Relaxed structures: Cr2TiO4

One point defect at a time was put into Cr2TiO4: Cr-on-Ti antisite; Cr vacancy; O interstitial. The perfect cell has 28 atoms. Its lattice was held, and the atoms relaxed.

Cr2TiO4 (Fddd), spin-polarized, relaxed in HSE06:
{"group": "Fddd", "origin": 2, "cell": {"a": 8.021, "b": 8.051, "c": 11.162}, "sites": [["Cr", "16c", 0, 0, 0], ["O", "32h", 0.0056, 0.0063, 0.2818], ["Ti", "8b", 0.125, 0.125, 0.625]]}

Cr2TiO4 (Fddd), spin-polarized, relaxed in PBEsol:
{"group": "Fddd", "origin": 2, "cell": {"a": 7.894, "b": 7.962, "c": 11.145}, "sites": [["Cr", "16d", 0, 0, 0.5], ["O", "32h", 0.0059, 0.0076, 0.779], ["Ti", "8a", 0.125, 0.125, 0.125]]}

Cr2TiO4 (Fddd), spin-polarized, relaxed in r2SCAN:
{"group": "Fddd", "origin": 2, "cell": {"a": 8.038, "b": 8.086, "c": 10.752}, "sites": [["Cr", "16d", 0, 0, 0.5], ["O", "32h", 0.0055, 0.0066, 0.777], ["Ti", "8a", 0.125, 0.125, 0.125]]}

Cr2TiO4 (Fddd), spin-polarized, relaxed in r2SCAN+rVV10 (doubtful: it relaxed to a cell whose proportions differ from the given one's by over 8%):
{"group": "Fddd", "origin": 2, "cell": {"a": 8.069, "b": 8.14, "c": 10.085}, "sites": [["Cr", "16c", 0, 0, 0], ["O", "32h", 0.004, 0.0059, 0.2693], ["Ti", "8b", 0.125, 0.125, 0.625]]}

A neutral Cr-on-Ti antisite in Cr2TiO4 (Fddd), 28-atom cell, spin-polarized, relaxed in HSE06:
28
Lattice="-2.8465 2.8465 5.5811 2.8465 -2.8465 5.5812 5.6715 5.6715 0" pbc="T T T"
Ti 0.002 0.002 0
O 1.488 2.817 1.754
O 4.186 2.851 1.756
Ti -0.009 2.837 2.791
Ti 5.682 2.836 2.791
O -0.016 1.348 3.832
O 5.683 4.322 3.836
Cr 1.423 0.016 4.199
Cr 4.263 0.016 4.212
Cr 1.41 5.662 4.202
Cr 4.247 5.654 4.212
O 2.842 -1.342 4.554
O 2.836 1.376 4.577
O 2.822 4.304 4.585
O 2.829 7.018 4.556
Cr 2.835 2.835 5.581
O -1.342 2.842 6.609
O 1.376 2.836 6.585
O 4.304 2.822 6.577
O 7.018 2.829 6.606
Cr 0.016 1.423 6.963
Cr 5.662 1.41 6.96
Cr 5.654 4.247 6.95
Cr 0.016 4.263 6.951
O 1.348 -0.016 7.331
O 4.322 5.683 7.326
O 2.817 1.488 9.408
O 2.85 4.186 9.406

A neutral Cr-on-Ti antisite in Cr2TiO4 (Fddd), 28-atom cell, spin-polarized, relaxed in PBEsol:
28
Lattice="-2.8152 2.8152 5.5726 2.8151 -2.8151 5.5726 5.5817 5.5817 0" pbc="T T T"
Ti 0.001 0.001 0
O 1.471 2.772 1.716
O 4.107 2.815 1.728
Ti -0.013 2.802 2.786
Ti 5.597 2.781 2.786
O -0.015 1.313 3.842
O 5.596 4.259 3.862
Cr 1.416 0.015 4.18
Cr 4.2 0.007 4.192
Cr 1.394 5.576 4.183
Cr 4.169 5.559 4.202
O 2.803 -1.323 4.517
O 2.805 1.341 4.509
O 2.784 6.908 4.517
O 2.77 4.254 4.562
Cr 2.775 2.775 5.573
O -1.323 2.803 6.628
O 1.341 2.805 6.636
O 4.254 2.77 6.584
O 6.908 2.784 6.628
Cr 5.558 4.169 6.944
Cr 0.015 1.416 6.965
Cr 5.576 1.394 6.962
Cr 0.007 4.2 6.953
O 1.312 -0.015 7.303
O 4.258 5.596 7.283
O 2.772 1.471 9.429
O 2.815 4.107 9.417

A neutral Cr-on-Ti antisite in Cr2TiO4 (Fddd), 28-atom cell, spin-polarized, relaxed in r2SCAN:
28
Lattice="-2.8589 2.8589 5.3758 2.8589 -2.8589 5.3759 5.6837 5.6837 0" pbc="T T T"
Ti 0.001 0.001 0
O 1.49 2.823 1.636
O 4.194 2.86 1.638
Ti -0.011 2.848 2.688
Ti 5.694 2.835 2.688
O -0.015 1.349 3.736
O 5.696 4.331 3.743
Cr 1.432 0.016 4.039
Cr 1.415 5.676 4.042
Cr 4.274 0.012 4.053
Cr 4.251 5.662 4.053
O 2.851 -1.349 4.337
O 2.852 1.379 4.332
O 2.836 7.035 4.34
O 2.826 4.314 4.358
Cr 2.836 2.836 5.376
O 4.314 2.826 6.393
O 7.035 2.836 6.412
O -1.349 2.851 6.415
O 1.379 2.852 6.42
Cr 0.016 1.432 6.713
Cr 5.676 1.415 6.71
Cr 0.012 4.274 6.699
Cr 5.662 4.251 6.699
O 1.349 -0.015 7.016
O 4.331 5.696 7.008
O 2.823 1.49 9.116
O 2.86 4.194 9.113

A neutral Cr-on-Ti antisite in Cr2TiO4 (Fddd), 28-atom cell, spin-polarized, relaxed in r2SCAN+rVV10 (doubtful: it relaxed to a cell whose proportions differ from the given one's by over 8%):
28
Lattice="-2.8779 2.8779 5.0423 2.8779 -2.8779 5.0424 5.7059 5.7059 0" pbc="T T T"
Ti 0.004 0.004 0
O 1.476 2.837 1.443
O 4.223 2.874 1.454
Ti 5.716 2.838 2.521
Ti -0.012 2.866 2.521
O -0.011 1.369 3.578
O 5.714 4.333 3.584
Cr 1.441 0.013 3.776
Cr 4.294 0.003 3.776
Cr 1.419 5.704 3.792
Cr 4.261 5.685 3.799
O 2.877 1.404 3.932
O 2.865 -1.374 3.982
O 2.831 4.317 4.014
O 2.848 7.083 3.997
Cr 2.834 2.834 5.042
O 4.317 2.831 6.071
O 7.083 2.848 6.087
O -1.374 2.865 6.103
O 1.404 2.878 6.153
Cr 0.013 1.441 6.308
Cr 5.704 1.419 6.293
Cr 0.003 4.294 6.309
Cr 5.685 4.261 6.285
O 1.369 -0.011 6.507
O 4.333 5.714 6.5
O 2.837 1.476 8.642
O 2.874 4.223 8.631

A neutral Cr vacancy in Cr2TiO4 (Fddd), 28-atom cell, spin-polarized, relaxed in HSE06:
27
Lattice="-2.8465 2.8465 5.5811 2.8465 -2.8465 5.5812 5.6715 5.6715 0" pbc="T T T"
Cr 2.838 1.415 1.395
Cr 2.872 4.269 1.437
O 1.482 2.812 1.751
O 4.141 2.83 1.907
Ti 5.67 2.956 2.91
O 0.047 1.328 3.795
O 5.747 4.372 4.147
Cr 4.262 -0.008 4.186
Cr 4.251 5.674 4.186
O 2.755 6.976 4.225
O 2.794 -1.297 4.595
O 2.784 4.349 4.577
Cr 1.42 0.002 4.807
O 2.896 1.361 4.784
Ti 2.832 8.393 5.462
Ti 2.905 2.919 5.772
O 7.183 2.583 6.526
O -1.31 2.846 6.465
O 1.348 2.865 6.621
O 1.468 0.059 6.793
Cr -0.042 1.408 6.935
O 4.208 2.771 7.159
O 4.165 5.919 7.427
Ti 2.772 -0.089 8.181
Cr 4.257 2.829 9.146
O 2.781 1.469 9.168
O 2.883 4.128 9.358

A neutral Cr vacancy in Cr2TiO4 (Fddd), 28-atom cell, spin-polarized, relaxed in PBEsol (doubtful):
27
Lattice="-2.8152 2.8152 5.5726 2.8151 -2.8151 5.5726 5.5817 5.5817 0" pbc="T T T"
Cr 2.797 1.389 1.393
O 1.505 2.787 1.732
O 4.077 2.794 1.745
Ti 5.594 2.814 2.79
O -0.022 1.309 3.789
O 5.579 4.27 3.914
Cr 1.395 0.012 4.173
Cr 4.204 -0.018 4.179
Cr 1.384 5.582 4.186
Cr 4.18 5.588 4.179
O 2.812 1.324 4.444
O 2.782 6.906 4.445
O 2.776 -1.297 4.551
O 2.8 4.285 4.57
Ti 2.804 2.757 5.61
Ti 2.767 8.362 5.569
O 6.997 2.583 6.629
O -1.298 2.8 6.614
O 1.273 2.807 6.627
O 4.192 2.584 6.695
Cr -0.011 1.363 6.973
Cr 5.605 1.416 6.959
O 1.402 0.194 7.236
O 4.178 5.778 7.302
Ti 2.79 0.022 8.321
O 2.818 4.076 9.38
O 2.782 1.455 9.487

A neutral Cr vacancy in Cr2TiO4 (Fddd), 28-atom cell, spin-polarized, relaxed in r2SCAN:
27
Lattice="-2.8589 2.8589 5.3758 2.8589 -2.8589 5.3759 5.6837 5.6837 0" pbc="T T T"
Cr 2.846 1.417 1.344
Cr 2.865 4.269 1.37
O 1.483 2.814 1.663
O 4.158 2.834 1.725
Ti 5.691 2.949 2.746
O 0.039 1.336 3.729
Cr 4.276 -0.013 4.032
O 5.748 4.376 3.967
Cr 4.259 5.688 4.032
O 2.769 7 4.097
O 2.794 4.356 4.335
O 2.815 -1.315 4.424
O 2.902 1.365 4.528
Cr 1.42 0.006 4.555
Ti 2.826 8.427 5.317
Ti 2.92 2.916 5.537
O -1.325 2.858 6.339
O 7.187 2.613 6.405
O 1.35 2.879 6.401
O 1.441 0.088 6.537
Cr -0.032 1.424 6.693
O 4.251 2.746 6.903
O 4.189 5.904 7.035
Ti 2.772 -0.082 7.903
O 2.79 1.468 8.911
Cr 4.272 2.827 8.884
O 2.877 4.149 9.015

A neutral Cr vacancy in Cr2TiO4 (Fddd), 28-atom cell, spin-polarized, relaxed in r2SCAN+rVV10 (doubtful: it relaxed to a cell whose proportions differ from the given one's by over 8%):
27
Lattice="-2.8779 2.8779 5.0423 2.8779 -2.8779 5.0424 5.7059 5.7059 0" pbc="T T T"
O 4.343 5.549 1.098
Cr 2.859 1.42 1.261
Cr 2.87 4.296 1.266
O 4.206 2.849 1.411
O 1.483 2.834 1.505
Ti 5.709 2.938 2.502
O 0.032 1.365 3.592
O 5.763 4.381 3.684
Cr 4.298 -0.019 3.782
Cr 4.273 5.712 3.782
O 2.784 7.043 3.879
O 2.809 4.353 3.972
O 2.84 -1.351 4.102
O 2.897 1.375 4.115
Cr 1.437 -0.012 4.152
Ti 2.837 8.487 5.061
Ti 2.918 2.905 5.162
O 1.453 0.099 6.119
O 1.358 2.885 6.058
O -1.366 2.869 6.153
Cr -0.029 1.422 6.298
O 4.266 2.741 6.487
O 4.204 5.876 6.466
Ti 2.8 -0.065 7.444
O 2.821 1.465 8.491
Cr 4.281 2.852 8.453
O 2.878 4.192 8.504

A neutral O interstitial in Cr2TiO4 (Fddd), 28-atom cell, spin-polarized, relaxed in HSE06:
29
Lattice="-2.8465 2.8465 5.5811 2.8465 -2.8465 5.5812 5.6715 5.6715 0" pbc="T T T"
Ti 0.026 0.075 0.048
Cr 2.803 1.453 1.484
O 1.454 2.907 1.82
O 4.113 2.905 1.855
Ti -0.055 2.841 2.839
Ti 5.627 2.83 2.839
O 2.782 5.678 2.839
O 5.553 4.346 3.82
O -0.119 1.334 3.861
Cr 1.335 -0.017 4.196
Cr 4.25 0.006 4.193
Cr 4.153 5.643 4.309
Cr 1.41 5.712 4.31
O 2.83 -1.353 4.472
O 2.755 1.341 4.474
O 2.732 4.384 4.898
O 2.832 6.969 4.9
Ti 2.712 2.762 5.629
O 4.335 2.781 6.36
O 6.92 2.881 6.358
O 1.292 2.804 6.785
O -1.402 2.879 6.786
Cr 5.662 1.459 6.949
Cr 5.594 4.202 6.95
Cr -0.066 1.384 7.062
O 1.284 -0.07 7.398
O 4.297 5.602 7.439
O 2.858 1.503 9.439
O 2.856 4.162 9.403

A neutral O interstitial in Cr2TiO4 (Fddd), 28-atom cell, spin-polarized, relaxed in PBEsol:
29
Lattice="-2.8152 2.8152 5.5726 2.8151 -2.8151 5.5726 5.5817 5.5817 0" pbc="T T T"
Ti 0.056 0.104 0.048
Cr 2.759 1.433 1.491
O 1.435 2.859 1.786
O 4.045 2.864 1.816
Ti -0.061 2.803 2.834
Ti 5.546 2.779 2.834
O 2.732 5.595 2.834
O -0.114 1.306 3.878
O 5.461 4.277 3.856
Cr 1.311 -0.018 4.179
Cr 4.199 -0.007 4.178
Cr 1.378 5.623 4.317
Cr 4.084 5.565 4.319
O 2.783 -1.327 4.404
O 2.728 1.302 4.404
O 2.687 4.311 4.884
O 2.775 6.877 4.885
Ti 2.638 2.686 5.621
O 4.262 2.735 6.357
O 6.828 2.824 6.356
O -1.376 2.831 6.837
O 1.254 2.777 6.837
Cr 5.574 1.427 6.924
Cr 5.516 4.133 6.922
Cr -0.067 1.359 7.062
O 1.257 -0.065 7.363
O 4.229 5.51 7.385
O 2.816 4.094 9.425
O 2.811 1.483 9.456

A neutral O interstitial in Cr2TiO4 (Fddd), 28-atom cell, spin-polarized, relaxed in r2SCAN:
29
Lattice="-2.8589 2.8589 5.3758 2.8589 -2.8589 5.3759 5.6837 5.6837 0" pbc="T T T"
Ti 0.054 0.103 0.046
Cr 2.811 1.458 1.462
O 1.457 2.916 1.705
O 4.121 2.918 1.743
Ti 5.642 2.833 2.734
Ti -0.057 2.851 2.734
O 2.784 5.692 2.734
O 5.558 4.356 3.724
O -0.121 1.336 3.76
Cr 1.334 -0.019 4.008
O 2.841 -1.357 4.205
O 2.76 1.34 4.206
Cr 1.406 5.728 4.2
Cr 4.162 5.658 4.196
O 2.725 4.393 4.759
O 2.844 6.992 4.76
Ti 2.69 2.74 5.422
O 4.344 2.775 6.085
O 6.943 2.893 6.084
Cr 5.679 1.456 6.645
O 1.291 2.81 6.639
O -1.407 2.89 6.64
Cr 5.609 4.211 6.649
Cr -0.068 1.383 6.837
O 1.286 -0.072 7.084
O 4.306 5.607 7.12
O 2.867 1.506 9.14
O 2.869 4.17 9.102
Cr 1.409 2.86 9.382

A neutral O interstitial in Cr2TiO4 (Fddd), 28-atom cell, spin-polarized, relaxed in r2SCAN+rVV10 (doubtful: it relaxed to a cell whose proportions differ from the given one's by over 8%):
29
Lattice="-2.8779 2.8779 5.0423 2.8779 -2.8779 5.0424 5.7059 5.7059 0" pbc="T T T"
Ti 0.08 0.129 0.043
O 1.459 0.032 1.299
Cr 2.822 1.469 1.398
O 1.451 2.932 1.531
O 4.141 2.941 1.571
Ti 5.668 2.839 2.565
Ti -0.061 2.867 2.565
O 2.791 5.718 2.565
O -0.128 1.352 3.593
O 5.568 4.368 3.554
Cr 1.334 -0.019 3.728
O 2.86 -1.369 3.831
O 2.771 1.345 3.831
Cr 4.173 5.684 4
Cr 1.411 5.753 4.003
O 2.718 4.404 4.517
O 2.866 7.033 4.517
Ti 2.675 2.724 5.086
O 4.355 2.768 5.654
O 6.984 2.916 5.655
Cr 5.704 1.46 6.169
Cr 5.634 4.222 6.171
O 1.295 2.82 6.341
Cr -0.069 1.384 6.444
O 1.303 -0.078 6.578
O 4.318 5.617 6.618
O 2.883 1.501 8.641
O 2.891 4.191 8.601
Cr 1.419 2.872 8.774
